Relaxed structures: BiSbI6

A uniaxial stress strained a sheet of BiSbI6 along a shortest lattice vector. Positive strain is tensile. The atoms and the rest of the lattice relaxed, so that the only stress is the imposed one.

A sheet of BiSbI6, -2% uniaxial strain along a shortest lattice vector, relaxed in PBE (GPAW):
8
Lattice="7.5915 0 0 -3.7958 6.755 0 0 0 16.5803" pbc="T T F"
I 4.933 0.042 6.483
I 1.34 2.374 6.478
I 5.071 4.338 6.474
Sb 3.796 2.236 8.29
Bi 0 4.523 8.29
I 2.659 0.042 10.098
I 6.252 2.374 10.103
I 2.52 4.338 10.107

A sheet of BiSbI6, -1% uniaxial strain along a shortest lattice vector, relaxed in PBE (GPAW):
8
Lattice="7.669 0 0 -3.8345 6.7315 0 0 0 16.5803" pbc="T T F"
I 4.97 0.041 6.484
I 1.372 2.363 6.481
I 5.14 4.327 6.479
Sb 3.834 2.236 8.29
Bi 0 4.498 8.29
I 2.699 0.041 10.097
I 6.297 2.363 10.099
I 2.529 4.327 10.101

A sheet of BiSbI6, +1% uniaxial strain along a shortest lattice vector, relaxed in PBE (GPAW):
8
Lattice="7.8239 0 0 -3.912 6.6865 0 0 0 16.5803" pbc="T T F"
I 5.041 0.039 6.485
I 1.437 2.344 6.488
I 5.278 4.305 6.49
Sb 3.912 2.237 8.29
Bi 0 4.448 8.29
I 2.783 0.039 10.095
I 6.387 2.344 10.092
I 2.546 4.305 10.091

A sheet of BiSbI6, +2% uniaxial strain along a shortest lattice vector, relaxed in PBE (GPAW):
8
Lattice="7.9014 0 0 -3.9507 6.6647 0 0 0 16.5803" pbc="T T F"
I 5.075 0.038 6.486
I 1.469 2.335 6.492
I 5.347 4.294 6.495
Sb 3.951 2.238 8.29
Bi 0 4.423 8.29
I 2.826 0.038 10.095
I 6.432 2.335 10.089
I 2.554 4.294 10.085

A sheet of BiSbI6, +2% uniaxial strain along a shortest lattice vector, other dimensions held, relaxed in PBE (GPAW):
8
Lattice="7.9014 0 0 -3.9507 6.7086 0 0 0 16.5803" pbc="T T F"
I 5.069 0.039 6.49
I 1.467 2.363 6.494
I 5.346 4.309 6.497
Sb 3.951 2.248 8.29
Bi 0 4.457 8.29
I 2.832 0.039 10.09
I 6.435 2.363 10.086
I 2.556 4.309 10.084
